Relaxed structures: Mg3Zn2O5

Films of Mg3Zn2O5 with (100) faces were cut to different thicknesses. Each has the bulk's composition, and bare surfaces. Indices refer to the conventional cell of the ordered crystal (C2/m). On the cubic axes of the simpler crystal in which Mg and Zn aren't told apart, (100) is of the type {211}. The in-plane lattice was held at the bulk's, and all atoms relaxed.

The (100) surface of Mg3Zn2O5 (C2/m), 4.3 Å film, relaxed in PBEsol (VASP):
10
Lattice="7.3285 0 0 0 2.9979 0 0 0 16.4851" pbc="T T F"
O 3.751 0 6.616
Mg 0.147 0 6.914
Zn 4.671 1.499 7.153
O 1.217 1.499 7.286
Mg 2.449 0 8.243
O 6.114 0 8.243
O 3.682 1.499 9.199
Zn 0.228 1.499 9.332
Mg 4.752 0 9.572
O 1.148 0 9.869

The (100) surface of Mg3Zn2O5 (C2/m), 8.7 Å film, relaxed in PBEsol (VASP):
20
Lattice="7.3285 0 0 0 2.9979 0 0 0 20.8105" pbc="T T F"
O 3.95 0 6.541
Mg 0.138 0 6.864
O 1.224 1.499 7.288
Zn 4.79 1.499 7.268
Mg 2.608 0 8.073
O 6.178 0 8.284
O 3.647 1.499 9.132
Zn 0.05 1.499 9.209
O 1.295 0 9.946
Mg 4.863 0 9.952
Mg 2.485 1.499 10.858
O 6.054 1.499 10.864
Zn 7.298 0 11.601
O 3.701 0 11.679
O 1.171 1.499 12.527
Mg 4.74 1.499 12.737
Zn 2.559 0 13.543
O 6.125 0 13.523
Mg 7.21 1.499 13.946
O 3.398 1.499 14.27

The (100) surface of Mg3Zn2O5 (C2/m), 13.0 Å film, relaxed in PBEsol (VASP):
30
Lattice="7.3285 0 0 0 2.9979 0 0 0 25.1358" pbc="T T F"
O 3.945 0 6.535
Mg 0.159 0 6.87
Zn 4.799 1.499 7.244
O 1.24 1.499 7.296
Mg 2.614 0 8.068
O 6.178 0 8.261
O 3.653 1.499 9.133
Zn 0.055 1.499 9.232
Mg 4.882 0 9.914
O 1.286 0 9.965
Mg 2.469 1.499 10.833
O 6.067 1.499 10.833
O 3.695 0 11.689
Zn 7.317 0 11.725
O 1.235 1.499 12.568
Mg 4.899 1.499 12.568
Zn 2.481 0 13.411
O 6.103 0 13.447
Mg 0 1.499 14.303
O 3.73 1.499 14.302
O 1.183 0 15.171
Mg 4.916 0 15.222
Zn 2.414 1.499 15.904
O 6.145 1.499 16.003
O 3.619 0 16.874
Mg 7.183 0 17.067
O 1.229 1.499 17.84
Zn 4.999 1.499 17.892
Mg 2.311 0 18.265
O 5.853 0 18.601

The (100) surface of Mg3Zn2O5 (C2/m), 17.3 Å film, relaxed in PBEsol (VASP):
40
Lattice="7.3285 0 0 0 2.9979 0 0 0 29.4611" pbc="T T F"
O 3.941 0 6.537
Mg 0.157 0 6.87
Zn 4.796 1.499 7.246
O 1.238 1.499 7.295
Mg 2.611 0 8.072
O 6.177 0 8.262
O 3.652 1.499 9.136
Zn 0.055 1.499 9.23
Mg 4.88 0 9.915
O 1.288 0 9.957
Mg 2.468 1.499 10.838
O 6.066 1.499 10.835
O 3.693 0 11.695
Zn 7.321 0 11.713
O 1.231 1.499 12.554
Mg 4.89 1.499 12.566
Zn 2.482 0 13.438
O 6.101 0 13.45
Mg 0.017 1.499 14.267
O 3.721 1.499 14.318
O 1.198 0 15.143
Mg 4.902 0 15.194
Zn 2.437 1.499 16.023
O 6.146 1.499 16.011
Mg 0.028 0 16.895
O 3.687 0 16.907
Zn 4.926 1.499 17.748
O 1.225 1.499 17.766
Mg 2.451 0 18.623
O 6.181 0 18.626
Mg 0.038 1.499 19.546
O 3.631 1.499 19.504
Zn 4.864 0 20.231
O 1.266 0 20.325
O 6.07 1.499 21.199
Mg 2.307 1.499 21.389
Zn 0.123 0 22.215
O 3.68 0 22.167
Mg 4.762 1.499 22.591
O 0.977 1.499 22.924
